Relaxed structures: La2S3

One point defect at a time was put into La2S3: S vacancy (site 2 of 2); S interstitial. The perfect cell has 30 atoms. Its lattice was held, and the atoms relaxed.

La2S3 (C2/m), relaxed in r2SCAN+D3(BJ):
{"group": "C2/m", "cell": {"a": 7.349, "b": 12.681, "c": 7.093, "beta": 109.52}, "sites": [["La", "2a", 0, 0, 0], ["La", "2d", 0, 0.5, 0.5], ["La", "4g", 0, 0.3283, 0], ["S", "4i", 0.2217, 0.5, 0.2302], ["S", "8j", 0.2482, 0.3424, 0.767]]}

A neutral S vacancy (site 2 of 2) in La2S3 (C2/m), 30-atom cell, spin-polarized, relaxed in r2SCAN:
29
Lattice="1.302 -6.3696 6.7464 1.302 6.3696 6.7464 -9.7838 0 6.7369" pbc="T T T"
S -3.73 -1.984 5.182
S -7.15 0.058 5.234
S 0.205 0.051 5.208
S -3.712 2.01 5.21
S 0.015 4.339 5.221
La -2.362 -0.014 6.727
La -2.367 4.172 6.787
La -6.002 2.128 6.865
S -1.021 -2.044 8.234
S -1.084 1.949 8.344
S -8.468 -1.948 8.36
S -5.028 -0.014 8.383
La -3.602 -6.346 10.113
La 0.132 -0.094 10.099
La -7.41 0.184 10.063
S -2.179 -0.064 11.921
S 1.307 1.982 11.872
S -6.114 2.015 11.954
La -8.488 -2.18 13.385
La -4.779 -0.017 13.447
La -1.105 2.163 13.413
La 2.595 0.008 13.479
La -4.8 4.192 13.505
La -8.462 2.186 13.568
S -7.203 -4.305 14.998
S -7.378 -0.072 14.989
S -0.021 0.032 15.023
S -3.506 1.962 14.998
S -3.473 -1.982 15.051

A neutral S vacancy (site 2 of 2) in La2S3 (C2/m), 30-atom cell, spin-polarized, relaxed in PBEsol:
29
Lattice="1.2897 -6.2921 6.6565 1.2897 6.2921 6.6565 -9.6598 0 6.641" pbc="T T T"
S -3.685 -1.955 5.11
S 0.194 0.076 5.148
S -3.65 1.984 5.132
S -7.054 0.054 5.156
S 0.027 4.255 5.158
La 1.239 -2.165 6.522
La -2.342 -0.01 6.663
La -5.926 2.113 6.742
La -2.326 4.105 6.709
S -1.008 -2.043 8.118
S -8.355 -1.899 8.278
S -4.971 0.013 8.267
S -1.066 1.917 8.268
La -7.33 0.23 9.917
La -3.528 -6.269 9.981
La 0.143 -0.135 9.963
S 1.295 1.946 11.676
S -2.151 -0.085 11.762
S -6.033 1.996 11.8
La -1.085 2.133 13.207
La -4.688 0.003 13.271
La 2.572 0.003 13.283
La -4.735 4.154 13.337
La -8.342 2.161 13.429
S -7.114 -4.228 14.765
S -3.435 -1.955 14.848
S -7.27 -0.112 14.766
S -0.001 0.034 14.809
S -3.446 1.944 14.8

A neutral S vacancy (site 2 of 2) in La2S3 (C2/m), 30-atom cell, spin-polarized, relaxed in r2SCAN+D3(BJ):
29
Lattice="1.2966 -6.3406 6.6863 1.2966 6.3406 6.6863 -9.7273 0 6.6738" pbc="T T T"
S -3.702 -1.979 5.113
S -3.682 2.019 5.15
S -7.128 0.066 5.175
S 0.186 0.068 5.153
S 0.029 4.293 5.176
La -2.355 -0.011 6.675
La -2.348 4.142 6.745
La -5.976 2.135 6.792
S -1.018 -2.061 8.155
S -8.418 -1.945 8.316
S -4.981 0.001 8.313
S -1.083 1.94 8.304
La -3.579 -6.304 10.02
La 0.141 -0.131 10.007
La -7.359 0.198 9.979
S 1.313 1.967 11.732
S -2.176 -0.085 11.8
S -6.071 2.028 11.837
La -8.44 -2.176 13.226
La -4.746 -0.019 13.315
La -1.097 2.153 13.267
La 2.582 0.007 13.367
La -4.769 4.179 13.384
La -8.405 2.176 13.472
S -7.171 -4.265 14.875
S -3.463 -1.979 14.937
S -7.313 -0.096 14.856
S -0.003 0.039 14.896
S -3.487 1.968 14.867

A neutral S interstitial in La2S3 (C2/m), 30-atom cell, relaxed in r2SCAN:
31
Lattice="1.302 -6.3696 6.7464 1.302 6.3696 6.7464 -9.7838 0 6.7369" pbc="T T T"
La -4.848 0.072 3.441
S -0.048 -0.981 4.769
S -0.048 1.122 4.77
S -3.68 -1.943 5.243
S -3.679 2.085 5.244
S 0.035 -4.309 5.25
S -7.089 0.071 5.276
La -2.199 0.071 6.621
La -2.336 -4.112 6.829
La -2.335 4.253 6.831
La -5.985 -2.081 6.866
La -5.985 2.223 6.867
S -8.402 -1.876 8.35
S -1.05 -1.896 8.369
S -4.98 0.071 8.426
S -8.402 2.018 8.35
S -1.05 2.036 8.37
La 0.076 0.069 10.186
La -7.282 0.071 10.259
S 1.337 -1.92 11.998
S -2.13 0.07 12.041
S -6.057 -1.934 12.06
S -6.057 2.075 12.06
La -8.399 -6.299 13.487
La -4.728 0.07 13.554
La -8.369 -2.237 13.69
La -8.369 2.378 13.691
S -3.417 -1.92 15.127
S -7.43 0.07 15.054
S 0.046 0.071 15.103
S -3.417 2.062 15.126

A neutral S interstitial in La2S3 (C2/m), 30-atom cell, relaxed in PBEsol:
31
Lattice="1.2897 -6.2921 6.6565 1.2897 6.2921 6.6565 -9.6598 0 6.641" pbc="T T T"
La -4.777 0.075 3.395
S -0.057 -0.986 4.691
S -0.056 1.126 4.694
S 0.039 -4.238 5.161
S -3.63 -1.922 5.163
S -6.991 0.073 5.21
S -3.629 2.066 5.167
La -2.162 0.07 6.524
La -2.302 -4.057 6.731
La -2.3 4.197 6.74
La -5.906 -2.057 6.78
La -5.906 2.199 6.784
S -8.305 -1.843 8.239
S -8.306 1.983 8.239
S -1.039 -1.871 8.26
S -4.914 0.07 8.319
S -1.038 2.006 8.264
La 0.08 0.064 10.048
La -7.196 0.07 10.127
S 1.329 -1.919 11.823
S -5.974 -1.915 11.895
S -2.097 0.066 11.886
S -5.975 2.054 11.896
La -8.285 -6.222 13.285
La -4.663 0.069 13.375
La -8.261 -2.21 13.5
La -8.26 2.348 13.506
S -3.364 -1.895 14.932
S -7.323 0.067 14.852
S 0.065 0.073 14.89
S -3.364 2.038 14.926

A neutral S interstitial in La2S3 (C2/m), 30-atom cell, relaxed in r2SCAN+D3(BJ):
31
Lattice="1.2966 -6.3406 6.6863 1.2966 6.3406 6.6863 -9.7273 0 6.6738" pbc="T T T"
La -4.814 0.078 3.409
S -0.067 -0.982 4.715
S -0.066 1.119 4.72
S 0.047 -4.28 5.182
S -3.651 -1.945 5.174
S -7.06 0.075 5.215
S -3.649 2.092 5.181
La -2.204 0.07 6.583
La -2.321 -4.088 6.76
La -5.95 -2.075 6.796
La -5.949 2.219 6.804
La -2.319 4.23 6.773
S -8.354 -1.877 8.287
S -1.051 -1.903 8.314
S -4.919 0.069 8.349
S -8.356 2.017 8.289
S -1.05 2.038 8.32
La 0.083 0.063 10.099
La -7.239 0.069 10.17
S -6.012 -1.936 11.932
S 1.343 -1.925 11.876
S -2.13 0.066 11.926
S -6.014 2.076 11.932
La -8.349 -6.27 13.366
La -4.699 0.07 13.436
La -8.322 -2.227 13.562
La -8.321 2.364 13.568
S -7.367 0.067 14.926
S -3.401 -1.92 15.011
S 0.07 0.075 14.973
S -3.4 2.067 15.003
